Relaxed structures: Hf5S6Se2Te2

In Hf5S6Se2Te2, one Hf atom in 10 (next to 4 S, 1 Se and 1 Te) was replaced by V or Lu. All runs used one cell of 30 atoms, in which the atoms and the lattice relaxed.

Hf5S6Se2Te2 (Cm), relaxed in r2SCAN+D3(BJ) (our DFT code):
{"group": "Cm", "cell": {"a": 22.737, "b": 3.724, "c": 9.191, "beta": 102.39}, "sites": [["Hf", "2a", 0.0966, 0.5, 0.7865], ["Hf", "2a", 0.1957, 0, 0.5978], ["Hf", "2a", 0.3009, 0.5, 0.3911], ["Hf", "2a", 0.4014, 0, 0.2041], ["Hf", "2a", 0.4978, 0.5, 0.9994], ["S", "2a", 0.0113, 0.5, 0.1959], ["S", "2a", 0.0834, 0, 0.5967], ["S", "2a", 0.2092, 0.5, 0.7882], ["S", "2a", 0.2886, 0, 0.2028], ["S", "2a", 0.4142, 0.5, 0.3949], ["S", "2a", 0.4871, 0, 0.8041], ["Se", "2a", 0.1829, 0.5, 0.3836], ["Se", "2a", 0.3804, 0.5, 0.9887], ["Te", "2a", 0.1257, 0, 0.0308], ["Te", "2a", 0.3246, 0, 0.6352]]}

Hf5S6Se2Te2 (started in Cm), relaxed in rVV10 (our DFT code) (doubtful: it relaxed to a cell whose proportions differ from the given one's by over 8%):
30
Lattice="-0.0003 7.5239 -0.0002 2.0964 0.0002 -8.987 -11.4145 -1.8804 0.0273" pbc="T T T"
Te -6.481 1.882 -8.686
Te -6.482 5.644 -8.686
S -9.433 0.001 -7.17
S -3.155 1.881 -7.164
S -9.433 3.763 -7.171
S -3.156 5.643 -7.165
Hf -0.558 1.881 -7.113
Hf -0.559 5.643 -7.113
Se -5.968 0 -5.565
Se -5.968 3.762 -5.565
Hf -3.267 0 -5.461
Hf -3.267 3.762 -5.461
S -0.663 0 -5.383
S -0.663 3.762 -5.384
S -8.697 1.881 -3.651
S -8.697 5.643 -3.651
Hf -6.114 1.881 -3.607
Hf -6.114 5.643 -3.607
Te -3.226 1.881 -3.231
Te -3.226 5.643 -3.232
Hf -8.784 0 -1.931
S -6.193 0 -1.882
Hf -8.785 3.762 -1.931
S -6.193 3.762 -1.882
S 0.086 1.881 -1.777
S 0.086 5.643 -1.777
Se -2.727 0 -0.098
Se -2.727 3.762 -0.098
Hf -0.045 0 0.001
Hf -0.045 3.762 0.001

Hf5S6Se2Te2 (started in Cm), relaxed in vdW-DF2 (VASP):
30
Lattice="-0.0001 7.6925 -0.0002 2.0757 0.0001 -9.3674 -11.6609 -1.923 -0.0571" pbc="T T T"
Te -6.71 1.923 -9.162
Te -6.71 5.77 -9.162
S -9.742 0 -7.641
S -9.742 3.847 -7.641
Hf -0.643 1.924 -7.466
Hf -0.643 5.77 -7.466
S -3.267 1.924 -7.429
S -3.267 5.77 -7.429
Se -6.117 0 -5.769
Se -6.117 3.846 -5.769
Hf -3.377 0 -5.731
S -0.742 0 -5.741
Hf -3.377 3.847 -5.731
S -0.742 3.847 -5.741
S -8.882 1.923 -3.762
Hf -6.265 1.923 -3.799
S -8.882 5.769 -3.762
Hf -6.265 5.769 -3.799
Te -3.326 1.923 -3.482
Te -3.326 5.77 -3.482
S -6.354 0 -2.078
S -6.354 3.846 -2.078
Hf -8.969 0 -2.047
Hf -8.969 3.846 -2.047
S 0.121 1.923 -1.778
S 0.121 5.769 -1.778
Se -2.771 0 -0.083
Se -2.771 3.846 -0.083
Hf -0.053 0 -0.005
Hf -0.053 3.846 -0.005

Hf5S6Se2Te2 (started in Cm), relaxed in HSE06+D3(BJ) (our DFT code):
30
Lattice="0.0016 7.3713 0.0002 2.1169 0.0002 -8.6267 -11.1682 -1.8452 0.1112" pbc="T T T"
Hf 2.078 0 -8.624
Hf 2.079 3.686 -8.624
Te -6.273 1.842 -8.252
Te -6.272 5.527 -8.252
S -3.039 1.841 -6.906
S -3.038 5.527 -6.906
Hf -0.489 1.842 -6.791
Hf -0.488 5.528 -6.791
S -9.15 -0.002 -6.744
S -9.149 3.683 -6.744
Se -5.812 -0.001 -5.328
Se -5.811 3.684 -5.328
Hf -3.163 0 -5.207
Hf -3.162 3.685 -5.207
S -0.602 0 -5.076
S -0.601 3.685 -5.076
S -8.487 1.841 -3.511
S -8.486 5.527 -3.511
Hf -5.949 1.841 -3.408
Hf -5.948 5.527 -3.408
Te -3.127 1.841 -3.036
Te -3.127 5.527 -3.035
Hf -8.587 -0.001 -1.8
S 0.071 1.842 -1.759
Hf -8.586 3.685 -1.8
S 0.072 5.528 -1.759
S -6.035 -0.001 -1.695
S -6.035 3.685 -1.695
Se -2.672 -0.001 -0.096
Se -2.671 3.685 -0.096

V substituting for Hf (next to 4 S, 1 Se and 1 Te) in Hf5S6Se2Te2 (Cm), 1 in 10, spin-polarized, relaxed in r2SCAN+D3(BJ) (our DFT code):
30
Lattice="0 7.2919 0.0002 2.0144 -0.0002 -9.044 -11.3455 -1.823 -0.0597" pbc="T T T"
V 1.959 0 -9.04
Te -6.523 1.823 -8.785
Te -6.618 5.468 -8.776
S -9.429 -0.028 -7.35
S -9.432 3.675 -7.352
S -3.184 1.822 -7.256
S -3.191 5.47 -7.258
Hf -0.538 1.798 -7.231
Hf -0.542 5.493 -7.234
Se -5.952 0 -5.602
Hf -3.269 0 -5.582
Se -5.946 3.645 -5.599
Hf -3.243 3.645 -5.586
S -0.722 -0.001 -5.47
S -0.72 3.647 -5.484
S -8.685 1.823 -3.699
Hf -6.125 1.826 -3.665
S -8.674 5.469 -3.708
Hf -6.115 5.466 -3.667
Te -3.23 1.82 -3.306
Te -3.227 5.471 -3.304
Hf -8.788 -0.011 -1.991
Hf -8.792 3.657 -1.99
S -6.199 -0.001 -1.942
S -6.198 3.647 -1.941
S 0.084 1.783 -1.72
S 0.083 5.507 -1.722
Se -2.639 0.001 -0.113
Se -2.7 3.645 -0.112
Hf -0.066 3.646 -0.005

V substituting for Hf (next to 4 S, 1 Se and 1 Te) in Hf5S6Se2Te2 (Cm), 1 in 10, spin-polarized, relaxed in rVV10 (our DFT code) (doubtful: it relaxed to a cell whose proportions differ from the given one's by over 8%):
30
Lattice="-0.0001 7.3771 0.001 2.0837 -0.0012 -9.0556 -11.3759 -1.8441 0.0202" pbc="T T T"
V 2.041 0.002 -9.045
Hf 2.029 3.688 -9.05
Te -6.445 1.844 -8.738
Te -6.557 5.531 -8.718
S -9.354 -0.037 -7.256
S -9.359 3.728 -7.259
S -3.148 5.533 -7.252
S -3.139 1.842 -7.249
Hf -0.458 1.816 -7.196
Hf -0.464 5.558 -7.199
Se -5.954 0.001 -5.597
Hf -3.238 -0.001 -5.558
Se -5.946 3.687 -5.594
Hf -3.206 3.687 -5.561
S -0.654 -0.003 -5.419
S -0.65 3.689 -5.434
S -8.72 1.844 -3.682
S -8.708 5.533 -3.692
Hf -6.132 1.848 -3.625
Hf -6.121 5.529 -3.628
Te -3.203 1.84 -3.25
Te -3.2 5.535 -3.249
Hf -8.827 -0.012 -1.955
Hf -8.834 3.701 -1.953
S -6.203 -0.003 -1.887
S -6.201 3.69 -1.886
S 0.053 1.792 -1.725
S 0.051 5.581 -1.728
Se -2.651 0.001 -0.109
Se -2.726 3.687 -0.099

V substituting for Hf (next to 4 S, 1 Se and 1 Te) in Hf5S6Se2Te2 (Cm), 1 in 10, spin-polarized, relaxed in vdW-DF2 (VASP):
30
Lattice="0.0006 7.5523 0.0015 2.0741 -0.0017 -9.4473 -11.6412 -1.889 -0.0537" pbc="T T T"
Te -6.676 1.886 -9.216
Te -6.774 5.66 -9.204
S -9.68 -0.023 -7.713
S -9.682 3.795 -7.716
Hf -0.528 5.69 -7.552
S -3.26 1.886 -7.51
Hf -0.526 1.859 -7.55
S -3.267 5.664 -7.512
Se -6.105 0 -5.799
Hf -3.348 -0.001 -5.84
S -0.734 -0.003 -5.776
Se -6.099 3.775 -5.793
Hf -3.309 3.775 -5.842
S -0.732 3.776 -5.788
S -8.917 1.887 -3.793
Hf -6.287 1.892 -3.819
S -8.907 5.663 -3.801
Hf -6.275 5.658 -3.821
Te -3.305 1.883 -3.495
Te -3.302 5.666 -3.493
Hf -9.025 -0.012 -2.079
S -6.373 -0.003 -2.088
Hf -9.033 3.786 -2.076
S -6.371 3.776 -2.085
S 0.103 1.856 -1.74
S 0.1 5.693 -1.743
Se -2.718 0.001 -0.069
Se -2.774 3.776 -0.07
V -0.057 0.001 -0.006
Hf -0.07 3.775 -0.002

V substituting for Hf (next to 4 S, 1 Se and 1 Te) in Hf5S6Se2Te2 (Cm), 1 in 10, spin-polarized, relaxed in HSE06+D3(BJ) (our DFT code):
30
Lattice="0.0021 7.2188 0.0019 2.114 -0.0018 -8.691 -11.1544 -1.8079 0.1097" pbc="T T T"
V 2.058 -0.001 -8.679
Te -6.256 1.802 -8.29
Te -6.353 5.408 -8.281
S -3.027 1.802 -6.979
S -3.035 5.413 -6.983
Hf -0.402 1.781 -6.857
Hf -0.41 5.431 -6.859
S -9.107 -0.033 -6.82
S -9.112 3.64 -6.825
Se -5.806 -0.002 -5.359
Se -5.8 3.605 -5.356
Hf -3.143 -0.002 -5.294
Hf -3.122 3.608 -5.295
S -0.604 -0.005 -5.101
S -0.6 3.609 -5.111
S -8.496 5.412 -3.552
S -8.506 1.802 -3.546
Hf -5.954 1.804 -3.421
Hf -5.946 5.409 -3.422
Te -3.105 1.799 -3.044
Te -3.103 5.414 -3.042
Hf -8.628 -0.01 -1.836
Hf -8.634 3.618 -1.834
S -6.052 -0.005 -1.692
S 0.064 1.757 -1.719
S -6.05 3.607 -1.692
S 0.061 5.454 -1.725
Se -2.616 0 -0.092
Se -2.681 3.606 -0.094
Hf -0.057 3.61 -0.002

Lu substituting for Hf (next to 4 S, 1 Se and 1 Te) in Hf5S6Se2Te2 (Cm), 1 in 10, relaxed in r2SCAN+D3(BJ) (our DFT code):
30
Lattice="-0.0001 7.3626 -0.0003 2.0623 0.0003 -9.0596 -11.4759 -1.8406 -0.0291" pbc="T T T"
Te -6.581 1.841 -8.791
Te -6.52 5.522 -8.819
S -9.588 0.064 -7.278
S -9.588 3.618 -7.279
S -3.215 1.844 -7.21
Hf -0.582 1.834 -7.202
S -3.21 5.519 -7.206
Hf -0.583 5.53 -7.201
Se -5.971 -0.003 -5.599
Se -5.977 3.684 -5.595
Hf -3.288 0.002 -5.546
S -0.736 0.001 -5.453
Hf -3.277 3.68 -5.548
S -0.755 3.681 -5.458
S -8.715 1.841 -3.705
Hf -6.171 1.843 -3.671
S -8.727 5.521 -3.7
Hf -6.164 5.52 -3.672
Te -3.272 1.837 -3.28
Te -3.277 5.526 -3.276
Hf -8.834 0 -1.999
S -6.252 0.004 -1.961
Hf -8.837 3.682 -1.997
S -6.247 3.678 -1.958
S 0.157 1.925 -1.833
S 0.157 5.437 -1.834
Se -2.739 3.681 -0.086
Se -2.835 0 -0.043
Lu -0.081 0 -0.039
Hf -0.084 3.681 -0.009

Lu substituting for Hf (next to 4 S, 1 Se and 1 Te) in Hf5S6Se2Te2 (Cm), 1 in 10, relaxed in rVV10 (our DFT code) (doubtful: it relaxed to a cell whose proportions differ from the given one's by over 8%):
30
Lattice="-0.0001 7.4456 -0.0003 2.1465 0.0003 -9.0807 -11.5196 -1.8613 0.0676" pbc="T T T"
Te -6.438 5.584 -8.769
Te -6.498 1.862 -8.739
S -9.523 0.064 -7.168
S -3.167 1.865 -7.196
Hf -0.496 1.853 -7.163
S -9.522 3.66 -7.169
S -3.161 5.581 -7.192
Hf -0.497 5.594 -7.161
Se -5.97 -0.003 -5.595
Se -5.976 3.726 -5.59
Hf -3.253 0.002 -5.517
Hf -3.236 3.721 -5.52
S -0.663 0.001 -5.397
S -0.683 3.723 -5.403
S -8.755 1.862 -3.685
S -8.766 5.583 -3.679
Hf -6.179 1.865 -3.634
Hf -6.169 5.581 -3.635
Te -3.245 1.857 -3.218
Te -3.25 5.589 -3.213
Hf -8.875 -0.001 -1.962
Hf -8.878 3.723 -1.958
S -6.259 0.005 -1.907
S -6.253 3.719 -1.904
S 0.138 5.498 -1.851
S 0.139 1.947 -1.85
Se -2.769 3.723 -0.062
Se -2.868 0 -0.017
Lu -0.075 0 -0.031
Hf -0.079 3.723 -0.002

Lu substituting for Hf (next to 4 S, 1 Se and 1 Te) in Hf5S6Se2Te2 (Cm), 1 in 10, relaxed in vdW-DF2 (VASP):
30
Lattice="0.0002 7.6224 0 2.1225 0 -9.4525 -11.7801 -1.9059 -0.0233" pbc="T T T"
Se -0.792 0 -9.455
Te -6.739 1.905 -9.206
Te -6.666 5.716 -9.241
S -9.853 0.074 -7.631
S -9.853 3.737 -7.632
S -3.292 1.909 -7.458
Hf -0.579 1.895 -7.516
S -3.286 5.714 -7.454
Hf -0.58 5.729 -7.513
Se -6.126 -0.004 -5.795
Hf -3.369 0.002 -5.795
S -0.751 0.001 -5.75
Se -6.133 3.815 -5.789
Hf -3.347 3.809 -5.798
S -0.773 3.811 -5.755
S -8.951 1.906 -3.8
Hf -6.341 1.909 -3.824
S -8.966 5.715 -3.792
Hf -6.33 5.712 -3.825
Te -3.353 1.901 -3.464
Te -3.358 5.721 -3.458
Hf -9.076 -0.001 -2.086
S -6.432 0.004 -2.107
Hf -9.08 3.811 -2.082
S -6.426 3.806 -2.102
S 0.177 1.997 -1.848
S 0.176 5.626 -1.849
Se -2.817 3.811 -0.051
Lu -0.074 0.001 -0.028
Hf -0.091 3.811 -0.009

Lu substituting for Hf (next to 4 S, 1 Se and 1 Te) in Hf5S6Se2Te2 (Cm), 1 in 10, relaxed in HSE06+D3(BJ) (our DFT code):
30
Lattice="0.0004 7.2745 0.0007 2.1595 -0.0008 -8.7328 -11.2696 -1.8193 0.1418" pbc="T T T"
Hf 2.092 3.636 -8.73
Te -6.239 5.454 -8.352
Te -6.293 1.817 -8.324
S -3.057 1.823 -6.948
Hf -0.438 1.812 -6.851
S -3.05 5.45 -6.944
S -9.243 0.059 -6.763
S -9.242 3.575 -6.764
Hf -0.438 5.461 -6.848
Se -5.817 -0.005 -5.373
Se -5.822 3.641 -5.368
Hf -3.151 0.001 -5.274
Hf -3.14 3.635 -5.273
S -0.608 0 -5.098
S -0.626 3.636 -5.103
S -8.54 1.819 -3.558
S -8.552 5.454 -3.554
Hf -6.007 1.819 -3.446
Hf -6 5.453 -3.444
Te -3.152 1.812 -3.023
Te -3.154 5.46 -3.019
Hf -8.672 -0.001 -1.848
S 0.126 1.908 -1.84
Hf -8.673 3.637 -1.844
S 0.127 5.366 -1.841
S -6.1 0.004 -1.726
S -6.093 3.631 -1.723
Se -2.714 3.638 -0.063
Se -2.821 0 -0.017
Lu -0.077 0 -0.038
